Relaxed structures: Sn4Ge3Si9

In Sn4Ge3Si9, one Sn atom in 8 (next to 2 Si and 2 Sn) was replaced by Al or In. All runs used one cell of 32 atoms, in which the atoms and the lattice relaxed.

Sn4Ge3Si9 (Pm), relaxed in r2SCAN (our DFT code):
{"group": "Pm", "cell": {"a": 7.077, "b": 4.077, "c": 13.464, "beta": 99.72}, "sites": [["Ge", "1a", 0.5529, 0, 0.6833], ["Ge", "1a", 0.8488, 0, 0.612], ["Ge", "1b", 0.3841, 0.5, 0.6146], ["Si", "1a", 0.1292, 0, 0.3867], ["Si", "1a", 0.3442, 0, 0.9497], ["Si", "1a", 0.4027, 0, 0.1289], ["Si", "1a", 0.6076, 0, 0.8665], ["Si", "1a", 0.803, 0, 0.4303], ["Si", "1b", 0.3159, 0.5, 0.4346], ["Si", "1b", 0.5644, 0.5, 0.1934], ["Si", "1b", 0.6219, 0.5, 0.3721], ["Si", "1b", 0.8574, 0.5, 0.134], ["Sn", "1a", 0.0691, 0, 0.1907], ["Sn", "1b", 0.0573, 0.5, 0.6768], ["Sn", "1b", 0.1475, 0.5, 0.8857], ["Sn", "1b", 0.7939, 0.5, 0.9408]]}

Sn4Ge3Si9 (Pm), relaxed in PBEsol (our DFT code):
{"group": "Pm", "cell": {"a": 7.06, "b": 4.068, "c": 13.422, "beta": 99.73}, "sites": [["Ge", "1a", 0.5523, 0, 0.6833], ["Ge", "1a", 0.8481, 0, 0.6116], ["Ge", "1b", 0.3839, 0.5, 0.6143], ["Si", "1a", 0.1292, 0, 0.3871], ["Si", "1a", 0.3447, 0, 0.95], ["Si", "1a", 0.4036, 0, 0.1292], ["Si", "1a", 0.6076, 0, 0.8663], ["Si", "1a", 0.8027, 0, 0.4295], ["Si", "1b", 0.3157, 0.5, 0.4339], ["Si", "1b", 0.5642, 0.5, 0.1936], ["Si", "1b", 0.6219, 0.5, 0.3723], ["Si", "1b", 0.8577, 0.5, 0.1345], ["Sn", "1a", 0.07, 0, 0.1907], ["Sn", "1b", 0.0572, 0.5, 0.6767], ["Sn", "1b", 0.1475, 0.5, 0.8859], ["Sn", "1b", 0.7936, 0.5, 0.9412]]}

Sn4Ge3Si9 (Pm), relaxed in r2SCAN+D3(BJ)-ATM (our DFT code):
{"group": "Pm", "cell": {"a": 7.056, "b": 4.065, "c": 13.422, "beta": 99.72}, "sites": [["Ge", "1a", 0.3841, 0, 0.6147], ["Ge", "1b", 0.5528, 0.5, 0.6833], ["Ge", "1b", 0.8486, 0.5, 0.6121], ["Si", "1a", 0.3159, 0, 0.4346], ["Si", "1a", 0.5643, 0, 0.1934], ["Si", "1a", 0.6219, 0, 0.3721], ["Si", "1a", 0.8575, 0, 0.134], ["Si", "1b", 0.1292, 0.5, 0.3867], ["Si", "1b", 0.3443, 0.5, 0.9497], ["Si", "1b", 0.4027, 0.5, 0.1288], ["Si", "1b", 0.6077, 0.5, 0.8664], ["Si", "1b", 0.803, 0.5, 0.4304], ["Sn", "1a", 0.0573, 0, 0.6769], ["Sn", "1a", 0.1475, 0, 0.8857], ["Sn", "1a", 0.7939, 0, 0.9408], ["Sn", "1b", 0.0693, 0.5, 0.1905]]}

Sn4Ge3Si9 (Pm), relaxed in LDA (CP2K):
{"group": "Pm", "cell": {"a": 6.971, "b": 4.023, "c": 13.27, "beta": 99.8}, "sites": [["Ge", "1a", 0.5538, 0, 0.6834], ["Ge", "1a", 0.8506, 0, 0.6129], ["Ge", "1b", 0.3845, 0.5, 0.6154], ["Si", "1a", 0.1292, 0, 0.3865], ["Si", "1a", 0.3416, 0, 0.9487], ["Si", "1a", 0.401, 0, 0.1286], ["Si", "1a", 0.6085, 0, 0.8668], ["Si", "1a", 0.8035, 0, 0.4306], ["Si", "1b", 0.316, 0.5, 0.4348], ["Si", "1b", 0.5638, 0.5, 0.1931], ["Si", "1b", 0.6223, 0.5, 0.3725], ["Si", "1b", 0.8586, 0.5, 0.1337], ["Sn", "1a", 0.0686, 0, 0.1907], ["Sn", "1b", 0.058, 0.5, 0.677], ["Sn", "1b", 0.1454, 0.5, 0.8848], ["Sn", "1b", 0.7945, 0.5, 0.9405]]}

Al substituting for Sn (next to 2 Si and 2 Sn) in Sn4Ge3Si9 (Pm), 1 in 8, relaxed in r2SCAN (our DFT code):
32
Lattice="0 -8.0366 0 7.076 -4.0183 0.0385 -2.2863 4.0183 13.2932" pbc="T T T"
Si 4.549 -7.967 0.698
Si 4.549 -4.088 0.698
Sn 1.326 -6.027 0.802
Sn 1.176 -2.009 0.828
Al 5.737 -6.027 1.541
Sn 5.761 -10.046 1.551
Si 2.497 -8.072 1.794
Si 2.497 -3.983 1.794
Ge 2.442 -8.029 4.221
Sn 5.918 -6.027 4.171
Ge 2.442 -4.026 4.221
Sn 5.936 -10.046 4.316
Ge 3.519 -6.027 5.158
Ge 0.185 -3.982 5.167
Ge 3.489 -2.009 5.158
Ge 0.185 -0.036 5.167
Si 3.548 -6.027 7.544
Si 3.55 -2.009 7.546
Si 0.088 -4.015 7.574
Si 0.088 -0.003 7.574
Si 4.766 -8.035 8.197
Si 4.766 -4.02 8.197
Si 1.24 -6.027 8.363
Si 1.243 -2.009 8.366
Si 1.235 -6.027 10.738
Si 1.241 -2.009 10.735
Sn 4.73 -8.045 10.796
Sn 4.73 -4.01 10.796
Si -0.957 -2.009 11.537
Si 2.236 -4.02 11.62
Si 2.236 0.001 11.62
Si -0.952 2.009 11.565

Al substituting for Sn (next to 2 Si and 2 Sn) in Sn4Ge3Si9 (Pm), 1 in 8, relaxed in PBEsol (our DFT code):
32
Lattice="0 -8.0115 0 7.0586 -4.0058 0.0394 -2.2787 4.0058 13.2619" pbc="T T T"
Si 4.534 -7.943 0.691
Si 4.534 -4.074 0.691
Sn 1.328 -6.009 0.802
Sn 1.167 -2.003 0.824
Sn 5.748 -10.014 1.543
Al 5.718 -6.009 1.532
Si 2.49 -8.053 1.792
Si 2.49 -3.965 1.792
Ge 2.442 -8.003 4.211
Sn 5.904 -6.009 4.156
Ge 2.442 -4.014 4.211
Sn 5.924 -10.014 4.305
Ge 3.515 -6.009 5.152
Ge 0.189 -3.966 5.156
Ge 3.483 -2.003 5.152
Ge 0.189 -0.039 5.156
Si 3.54 -6.009 7.536
Si 3.542 -2.003 7.537
Si 0.088 -4.002 7.561
Si 0.088 -0.004 7.561
Si 4.757 -8.01 8.18
Si 4.757 -4.007 8.18
Si 1.238 -6.009 8.34
Si 1.241 -2.003 8.345
Si 1.236 -6.009 10.706
Si 1.242 -2.003 10.707
Sn 4.716 -8.02 10.775
Sn 4.716 -3.997 10.775
Si -0.952 -2.003 11.511
Si -0.946 2.003 11.537
Si 2.227 -4.008 11.589
Si 2.227 0.002 11.589

Al substituting for Sn (next to 2 Si and 2 Sn) in Sn4Ge3Si9 (Pm), 1 in 8, relaxed in LDA (CP2K):
32
Lattice="0 -7.9348 0 6.9751 -3.9674 0.0331 -2.2628 3.9674 13.1056" pbc="T T T"
Si 4.497 -7.867 0.695
Si 4.497 -4.035 0.695
Sn 1.297 -5.951 0.795
Sn 1.166 -1.984 0.815
Sn 5.688 -9.919 1.538
Al 5.675 -5.951 1.532
Si 2.455 -7.967 1.762
Si 2.455 -3.935 1.762
Sn 5.828 -5.951 4.115
Ge 2.398 -7.926 4.158
Ge 2.398 -3.976 4.158
Sn 5.842 -9.919 4.25
Ge 3.464 -5.951 5.073
Ge 0.168 -3.934 5.081
Ge 3.433 -1.984 5.072
Ge 0.168 -0.034 5.081
Si 3.491 -5.951 7.432
Si 3.492 -1.984 7.433
Si 0.079 -3.965 7.462
Si 0.079 -0.002 7.462
Si 4.692 -7.934 8.08
Si 4.692 -3.969 8.08
Si 1.215 -5.951 8.238
Si 1.218 -1.984 8.241
Sn 4.659 -7.943 10.638
Si 1.213 -5.951 10.584
Sn 4.659 -3.959 10.638
Si 1.218 -1.984 10.586
Si -0.961 -1.984 11.378
Si -0.954 1.984 11.403
Si 2.206 -3.97 11.455
Si 2.206 0.003 11.455

In substituting for Sn (next to 2 Si and 2 Sn) in Sn4Ge3Si9 (Pm), 1 in 8, relaxed in r2SCAN (our DFT code):
32
Lattice="0 -8.08 0 7.0908 -4.04 0.0409 -2.2866 4.04 13.3311" pbc="T T T"
Si 4.518 -8.078 0.662
Si 4.518 -4.042 0.662
Sn 1.33 -6.06 0.795
Sn 1.271 -2.02 0.797
Sn 5.783 -10.1 1.575
In 5.758 -6.06 1.576
Si 2.497 -8.099 1.808
Si 2.497 -4.02 1.808
Ge 2.456 -8.072 4.245
Ge 2.456 -4.048 4.245
Sn 5.953 -10.1 4.349
Sn 5.955 -6.06 4.297
Ge 3.52 -6.06 5.183
Ge 0.193 -4.025 5.195
Ge 3.496 -2.02 5.173
Ge 0.193 -0.015 5.195
Si 3.554 -6.06 7.571
Si 0.096 -4.043 7.602
Si 3.559 -2.02 7.568
Si 0.096 0.003 7.602
Si 4.777 -8.079 8.219
Si 4.777 -4.041 8.219
Si 1.243 -6.06 8.382
Si 1.246 -2.02 8.387
Si 1.235 -6.06 10.741
Sn 4.742 -8.086 10.825
Sn 4.742 -4.034 10.825
Si 1.239 -2.02 10.763
Si 2.232 -4.051 11.628
Si -0.966 -2.02 11.562
Si 2.232 0.011 11.628
Si -0.953 2.02 11.571

In substituting for Sn (next to 2 Si and 2 Sn) in Sn4Ge3Si9 (Pm), 1 in 8, relaxed in PBEsol (our DFT code):
32
Lattice="0 -8.0566 0 7.0711 -4.0283 0.0412 -2.2796 4.0283 13.2964" pbc="T T T"
Si 4.504 -8.054 0.658
Si 4.504 -4.031 0.658
Sn 1.331 -6.042 0.793
Sn 1.261 -2.014 0.795
Sn 5.767 -10.071 1.566
In 5.735 -6.042 1.565
Si 2.489 -8.08 1.807
Si 2.489 -4.005 1.807
Ge 2.455 -8.048 4.233
Ge 2.455 -4.037 4.233
Sn 5.936 -10.071 4.335
Sn 5.942 -6.042 4.277
Ge 3.517 -6.042 5.175
Ge 0.196 -4.013 5.183
Ge 3.487 -2.014 5.165
Ge 0.196 -0.016 5.183
Si 3.545 -6.042 7.56
Si 0.095 -4.031 7.587
Si 3.55 -2.014 7.557
Si 0.095 0.002 7.587
Si 4.765 -8.056 8.199
Si 4.765 -4.029 8.199
Si 1.24 -6.042 8.357
Si 1.243 -2.014 8.364
Si 1.235 -6.042 10.708
Si 1.238 -2.014 10.732
Sn 4.725 -8.063 10.801
Sn 4.725 -4.021 10.801
Si -0.962 -2.014 11.531
Si -0.948 2.014 11.54
Si 2.222 -4.04 11.595
Si 2.222 0.012 11.595

In substituting for Sn (next to 2 Si and 2 Sn) in Sn4Ge3Si9 (Pm), 1 in 8, relaxed in r2SCAN+D3(BJ)-ATM (our DFT code):
32
Lattice="0 -8.054 0 7.0692 -4.027 0.0415 -2.2783 4.027 13.2901" pbc="T T T"
Si 4.504 -8.053 0.66
Si 4.504 -4.028 0.66
Sn 1.326 -6.041 0.793
Sn 1.266 -2.014 0.795
Sn 5.766 -10.068 1.57
In 5.738 -6.041 1.571
Si 2.489 -8.074 1.805
Si 2.489 -4.007 1.805
Ge 2.45 -8.046 4.232
Ge 2.45 -4.035 4.232
Sn 5.936 -10.068 4.335
Sn 5.939 -6.041 4.283
Ge 3.51 -6.041 5.167
Ge 0.194 -4.012 5.178
Ge 3.486 -2.014 5.158
Ge 0.194 -0.015 5.178
Si 3.544 -6.041 7.549
Si 3.549 -2.014 7.546
Si 0.097 -4.03 7.578
Si 0.097 0.003 7.578
Si 4.763 -8.053 8.196
Si 4.763 -4.028 8.196
Si 1.241 -6.041 8.356
Si 1.243 -2.014 8.362
Si 1.233 -6.041 10.708
Si 1.237 -2.014 10.73
Sn 4.727 -8.06 10.795
Sn 4.727 -4.021 10.795
Si -0.962 -2.014 11.527
Si -0.95 2.014 11.536
Si 2.226 -4.038 11.593
Si 2.226 0.011 11.593

In substituting for Sn (next to 2 Si and 2 Sn) in Sn4Ge3Si9 (Pm), 1 in 8, relaxed in LDA (CP2K):
32
Lattice="0 -7.9731 0 6.9888 -3.9865 0.0356 -2.2627 3.9865 13.1469" pbc="T T T"
Si 4.465 -7.976 0.658
Si 4.465 -3.983 0.658
Sn 1.304 -5.98 0.785
Sn 1.256 -1.993 0.787
Sn 5.715 -9.966 1.561
In 5.687 -5.98 1.566
Si 2.454 -7.991 1.777
Si 2.454 -3.969 1.777
Ge 2.412 -7.964 4.183
Sn 5.864 -5.98 4.242
Ge 2.412 -3.995 4.183
Sn 5.858 -9.966 4.281
Ge 3.465 -5.98 5.102
Ge 0.177 -3.975 5.111
Ge 3.44 -1.993 5.09
Ge 0.177 -0.012 5.111
Si 3.496 -5.98 7.462
Si 0.086 -3.99 7.491
Si 3.502 -1.993 7.458
Si 0.086 0.003 7.491
Si 4.702 -7.972 8.105
Si 4.702 -3.987 8.105
Si 1.218 -5.98 8.26
Si 1.22 -1.993 8.265
Si 1.212 -5.98 10.591
Si 1.217 -1.993 10.615
Sn 4.671 -7.979 10.671
Sn 4.671 -3.98 10.671
Si -0.969 -1.993 11.405
Si -0.955 1.993 11.415
Si 2.203 -3.999 11.465
Si 2.203 0.013 11.465
